Relaxed structures: As2Te3

In As2Te3, one Te atom in 21 (3-fold site) was replaced by Y, Er or Lu. All runs used one cell of 35 atoms, in which the atoms and the lattice relaxed.

Y substituting for Te (3-fold site) in As2Te3 (R-3m), 1 in 21, relaxed in r2SCAN+D3(BJ) (doubtful):
{"group": "R3", "cell": {"a": 10.745, "c": 29.868}, "sites": [["As", "3a", 0, 0, 0.3931], ["As", "3a", 0, 0, 0.5921], ["As", "9b", 0.0223, 0.2276, 0.0566], ["As", "9b", 0.0439, 0.2234, 0.2781], ["As", "9b", 0.1502, 0.7312, 0.5996], ["As", "9b", 0.1524, 0.7135, 0.4097], ["Te", "3a", 0, 0, 0.0012], ["Te", "3a", 0, 0, 0.2195], ["Te", "9b", 0.0496, 0.2398, 0.6643], ["Te", "9b", 0.05, 0.2356, 0.4467], ["Te", "9b", 0.0502, 0.2388, 0.8798], ["Te", "9b", 0.1378, 0.7094, 0.2152], ["Te", "9b", 0.1427, 0.7133, 0.9961], ["Te", "9b", 0.1437, 0.7169, 0.7816], ["Y", "3a", 0, 0, 0.811]]}

Y substituting for Te (3-fold site) in As2Te3 (R-3m), 1 in 21, relaxed in rVV10:
{"group": "R3", "cell": {"a": 11.04, "c": 29.81}, "sites": [["As", "3a", 0, 0, 0.396], ["As", "3a", 0, 0, 0.5918], ["As", "9b", 0.0231, 0.2278, 0.0594], ["As", "9b", 0.0469, 0.2248, 0.277], ["As", "9b", 0.1489, 0.7292, 0.5983], ["As", "9b", 0.1512, 0.7127, 0.4086], ["Te", "3a", 0, 0, 0.0011], ["Te", "3a", 0, 0, 0.2168], ["Te", "9b", 0.0492, 0.2395, 0.6646], ["Te", "9b", 0.0499, 0.2378, 0.8778], ["Te", "9b", 0.0509, 0.2391, 0.4495], ["Te", "9b", 0.1393, 0.711, 0.2129], ["Te", "9b", 0.1412, 0.7139, 0.7838], ["Te", "9b", 0.1446, 0.7143, 0.9961], ["Y", "3a", 0, 0, 0.8098]]}

Y substituting for Te (3-fold site) in As2Te3 (R-3m), 1 in 21, relaxed in r2SCAN+rVV10:
{"group": "R3", "cell": {"a": 10.76, "c": 29.912}, "sites": [["As", "3a", 0, 0, 0.408], ["As", "3a", 0, 0, 0.6069], ["As", "9b", 0.0469, 0.8194, 0.2571], ["As", "9b", 0.0642, 0.8168, 0.067], ["As", "9b", 0.1278, 0.439, 0.6101], ["As", "9b", 0.1539, 0.4431, 0.3885], ["Te", "3a", 0, 0, 0.7804], ["Te", "3a", 0, 0, 0.9989], ["Te", "9b", 0.0427, 0.8044, 0.4515], ["Te", "9b", 0.0467, 0.8094, 0.6706], ["Te", "9b", 0.0503, 0.8103, 0.8851], ["Te", "9b", 0.1434, 0.4271, 0.0023], ["Te", "9b", 0.1449, 0.4279, 0.7868], ["Te", "9b", 0.1476, 0.4311, 0.22], ["Y", "3a", 0, 0, 0.1889]]}

Lu substituting for Te (3-fold site) in As2Te3 (R-3m), 1 in 21, relaxed in r2SCAN+D3(BJ) (doubtful):
{"group": "R3", "cell": {"a": 10.744, "c": 29.691}, "sites": [["As", "3a", 0, 0, 0.3932], ["As", "3a", 0, 0, 0.5916], ["As", "9b", 0.022, 0.2276, 0.0566], ["As", "9b", 0.0441, 0.2235, 0.278], ["As", "9b", 0.1513, 0.7319, 0.5989], ["As", "9b", 0.1543, 0.7126, 0.4119], ["Lu", "3a", 0, 0, 0.8117], ["Te", "3a", 0, 0, 0.0007], ["Te", "3a", 0, 0, 0.219], ["Te", "9b", 0.0494, 0.2355, 0.4474], ["Te", "9b", 0.0496, 0.2398, 0.664], ["Te", "9b", 0.0501, 0.2377, 0.8783], ["Te", "9b", 0.138, 0.71, 0.2146], ["Te", "9b", 0.1421, 0.7128, 0.9961], ["Te", "9b", 0.1439, 0.716, 0.7822]]}

Lu substituting for Te (3-fold site) in As2Te3 (R-3m), 1 in 21, relaxed in rVV10:
{"group": "R3", "cell": {"a": 11.043, "c": 29.663}, "sites": [["As", "3a", 0, 0, 0.3959], ["As", "3a", 0, 0, 0.5914], ["As", "9b", 0.0229, 0.2283, 0.0594], ["As", "9b", 0.047, 0.2249, 0.2769], ["As", "9b", 0.1501, 0.7294, 0.5979], ["As", "9b", 0.153, 0.7121, 0.4102], ["Lu", "3a", 0, 0, 0.8099], ["Te", "3a", 0, 0, 0.0006], ["Te", "3a", 0, 0, 0.2163], ["Te", "9b", 0.0487, 0.2395, 0.6646], ["Te", "9b", 0.0499, 0.2363, 0.8767], ["Te", "9b", 0.0503, 0.239, 0.4499], ["Te", "9b", 0.1395, 0.7114, 0.2125], ["Te", "9b", 0.1413, 0.7137, 0.7843], ["Te", "9b", 0.1442, 0.7138, 0.9962]]}

Lu substituting for Te (3-fold site) in As2Te3 (R-3m), 1 in 21, relaxed in r2SCAN+rVV10:
{"group": "R3", "cell": {"a": 10.758, "c": 29.738}, "sites": [["As", "3a", 0, 0, 0.3932], ["As", "3a", 0, 0, 0.5915], ["As", "9b", 0.0219, 0.2277, 0.0565], ["As", "9b", 0.0442, 0.2235, 0.278], ["As", "9b", 0.1512, 0.7318, 0.5989], ["As", "9b", 0.1546, 0.7127, 0.4119], ["Lu", "3a", 0, 0, 0.8118], ["Te", "3a", 0, 0, 0.0007], ["Te", "3a", 0, 0, 0.219], ["Te", "9b", 0.0492, 0.2355, 0.4473], ["Te", "9b", 0.0495, 0.2396, 0.6641], ["Te", "9b", 0.0501, 0.2377, 0.8784], ["Te", "9b", 0.138, 0.7101, 0.2145], ["Te", "9b", 0.1421, 0.7128, 0.9961], ["Te", "9b", 0.1439, 0.7161, 0.7822]]}
